Relaxed structures: Ru6Ag6CuNi3

Shear strain was applied to Ru6Ag6CuNi3 between [001] and [100]. The strain is the decrease of the right angle between them, in hundredths of a radian. Indices refer to the conventional cell of the ordered crystal (Fmm2). Only the atoms relaxed in the strained cells.

Ru6Ag6CuNi3 (Fmm2), +2.25% shear strain between [001] and [100], relaxed in r2SCAN:
{"group": "Cm", "cell": {"a": 8.595, "b": 10.58, "c": 6.526, "beta": 129.89}, "sites": [["Ag", "4b", 0.1665, 0.3773, 0.8343], ["Ag", "4b", 0.1685, 0.1228, 0.8344], ["Ag", "4b", 0.3327, 0.2502, 0.6616], ["Cu", "2a", 0.3296, 0.5, 0.6578], ["Ni", "2a", 0.3156, 0, 0.6298], ["Ni", "4b", 0.4098, 0.25, 0.3197], ["Ru", "2a", 0.4149, 0, 0.3324], ["Ru", "2a", 0.4164, 0.5, 0.3327], ["Ru", "4b", 0.0913, 0.3767, 0.1853], ["Ru", "4b", 0.093, 0.1245, 0.1883]]}

Ru6Ag6CuNi3 (Fmm2), +2.25% shear strain between [001] and [100], relaxed in PBEsol:
{"group": "Cm", "cell": {"a": 8.586, "b": 10.545, "c": 6.455, "beta": 130.39}, "sites": [["Ag", "4b", 0.1665, 0.377, 0.8333], ["Ag", "4b", 0.1676, 0.123, 0.8334], ["Ag", "4b", 0.3328, 0.2501, 0.6619], ["Cu", "2a", 0.3301, 0.5, 0.6589], ["Ni", "2a", 0.321, 0, 0.6407], ["Ni", "4b", 0.4101, 0.25, 0.3201], ["Ru", "2a", 0.4141, 0, 0.3326], ["Ru", "2a", 0.4171, 0.5, 0.3329], ["Ru", "4b", 0.0898, 0.3772, 0.1822], ["Ru", "4b", 0.0921, 0.124, 0.1865]]}

Ru6Ag6CuNi3 (Fmm2), +4.5% shear strain between [001] and [100], relaxed in r2SCAN:
{"group": "Cm", "cell": {"a": 8.597, "b": 10.58, "c": 6.452, "beta": 129.14}, "sites": [["Ag", "4b", 0.1665, 0.3773, 0.8336], ["Ag", "4b", 0.1687, 0.1228, 0.834], ["Ag", "4b", 0.3349, 0.2502, 0.6621], ["Cu", "2a", 0.3311, 0.5, 0.6591], ["Ni", "2a", 0.3169, 0, 0.6308], ["Ni", "4b", 0.4091, 0.25, 0.3188], ["Ru", "2a", 0.4139, 0, 0.3318], ["Ru", "2a", 0.4156, 0.5, 0.3324], ["Ru", "4b", 0.0902, 0.3766, 0.1856], ["Ru", "4b", 0.092, 0.1245, 0.1888]]}

Ru6Ag6CuNi3 (Fmm2), +4.5% shear strain between [001] and [100], relaxed in PBEsol:
{"group": "Cm", "cell": {"a": 8.588, "b": 10.545, "c": 6.382, "beta": 129.65}, "sites": [["Ag", "4b", 0.1665, 0.377, 0.8327], ["Ag", "4b", 0.1677, 0.1231, 0.8328], ["Ag", "4b", 0.3349, 0.2502, 0.6625], ["Cu", "2a", 0.3314, 0.5, 0.6601], ["Ni", "2a", 0.3225, 0, 0.642], ["Ni", "4b", 0.4097, 0.2501, 0.3193], ["Ru", "2a", 0.4129, 0, 0.332], ["Ru", "2a", 0.416, 0.5, 0.3325], ["Ru", "4b", 0.0887, 0.3772, 0.1826], ["Ru", "4b", 0.0912, 0.124, 0.1869]]}

Ru6Ag6CuNi3 (Fmm2), +6.75% shear strain between [001] and [100], relaxed in r2SCAN:
{"group": "Cm", "cell": {"a": 8.6, "b": 10.58, "c": 6.379, "beta": 128.4}, "sites": [["Ag", "4b", 0.1662, 0.3773, 0.8325], ["Ag", "4b", 0.1686, 0.1228, 0.8331], ["Ag", "4b", 0.3372, 0.2502, 0.6631], ["Cu", "2a", 0.333, 0.5, 0.6612], ["Ni", "2a", 0.3188, 0, 0.6328], ["Ni", "4b", 0.408, 0.25, 0.3172], ["Ru", "2a", 0.4128, 0, 0.3308], ["Ru", "2a", 0.4144, 0.5, 0.3318], ["Ru", "4b", 0.0893, 0.3765, 0.1863], ["Ru", "4b", 0.0911, 0.1246, 0.1895]]}

Ru6Ag6CuNi3 (Fmm2), +6.75% shear strain between [001] and [100], relaxed in PBEsol:
{"group": "Cm", "cell": {"a": 8.59, "b": 10.545, "c": 6.31, "beta": 128.92}, "sites": [["Ag", "4b", 0.1663, 0.377, 0.8315], ["Ag", "4b", 0.1675, 0.1231, 0.8317], ["Ag", "4b", 0.3372, 0.2502, 0.6634], ["Cu", "2a", 0.3333, 0.5, 0.6622], ["Ni", "2a", 0.3247, 0, 0.6444], ["Ni", "4b", 0.4088, 0.2501, 0.3177], ["Ru", "2a", 0.4115, 0, 0.3309], ["Ru", "2a", 0.4146, 0.5, 0.3316], ["Ru", "4b", 0.0877, 0.3771, 0.1833], ["Ru", "4b", 0.0905, 0.1241, 0.1877]]}
